Relaxed structures: MgHf4InC2

In MgHf4InC2, every Mg atom was replaced by Li or Zn. Each began in the structure of MgHf4InC2, and the atoms and the lattice relaxed within its symmetry.

MgHf4InC2 (P-6m2), relaxed in r2SCAN+D3(BJ)-ATM:
{"group": "P-6m2", "cell": {"a": 3.287, "c": 15.178}, "sites": [["C", "2i", "2/3", "1/3", 0.2562], ["Hf", "2g", 0, 0, 0.3363], ["Hf", "2h", "1/3", "2/3", 0.1746], ["In", "1d", "1/3", "2/3", 0.5], ["Mg", "1a", 0, 0, 0]]}

LiHf4InC2 (P-6m2), relaxed in PBEsol:
{"group": "P-6m2", "cell": {"a": 3.254, "c": 15.281}, "sites": [["C", "2i", "2/3", "1/3", 0.2578], ["Hf", "2g", 0, 0, 0.3373], ["Hf", "2h", "1/3", "2/3", 0.1766], ["In", "1d", "1/3", "2/3", 0.5], ["Li", "1a", 0, 0, 0]]}

LiHf4InC2 (P-6m2), relaxed in r2SCAN+D3(BJ)-ATM:
{"group": "P-6m2", "cell": {"a": 3.271, "c": 15.311}, "sites": [["C", "2i", "2/3", "1/3", 0.2577], ["Hf", "2g", 0, 0, 0.3373], ["Hf", "2h", "1/3", "2/3", 0.1759], ["In", "1d", "1/3", "2/3", 0.5], ["Li", "1a", 0, 0, 0]]}

ZnHf4InC2 (P-6m2), relaxed in r2SCAN+D3(BJ)-ATM:
{"group": "P-6m2", "cell": {"a": 3.278, "c": 14.447}, "sites": [["C", "2i", "2/3", "1/3", 0.2439], ["Hf", "2g", 0, 0, 0.3284], ["Hf", "2h", "1/3", "2/3", 0.1565], ["In", "1d", "1/3", "2/3", 0.5], ["Zn", "1a", 0, 0, 0]]}

ZnHf4InC2 (P-6m2), held on the lattice of MgHf4InC2, relaxed in r2SCAN:
{"group": "P-6m2", "cell": {"a": 3.296, "c": 15.234}, "sites": [["C", "2i", "2/3", "1/3", 0.2455], ["Hf", "2g", 0, 0, 0.3267], ["Hf", "2h", "1/3", "2/3", 0.162], ["In", "1d", "1/3", "2/3", 0.5], ["Zn", "1a", 0, 0, 0]]}

ZnHf4InC2 (P-6m2), held on the lattice of MgHf4InC2, relaxed in PBEsol:
{"group": "P-6m2", "cell": {"a": 3.272, "c": 15.145}, "sites": [["C", "2i", "2/3", "1/3", 0.2455], ["Hf", "2g", 0, 0, 0.3269], ["Hf", "2h", "1/3", "2/3", 0.1621], ["In", "1d", "1/3", "2/3", 0.5], ["Zn", "1a", 0, 0, 0]]}

ZnHf4InC2 (P-6m2), held on the lattice of MgHf4InC2, relaxed in r2SCAN+D3(BJ)-ATM:
{"group": "P-6m2", "cell": {"a": 3.287, "c": 15.178}, "sites": [["C", "2i", "2/3", "1/3", 0.2453], ["Hf", "2g", 0, 0, 0.3268], ["Hf", "2h", "1/3", "2/3", 0.1613], ["In", "1d", "1/3", "2/3", 0.5], ["Zn", "1a", 0, 0, 0]]}
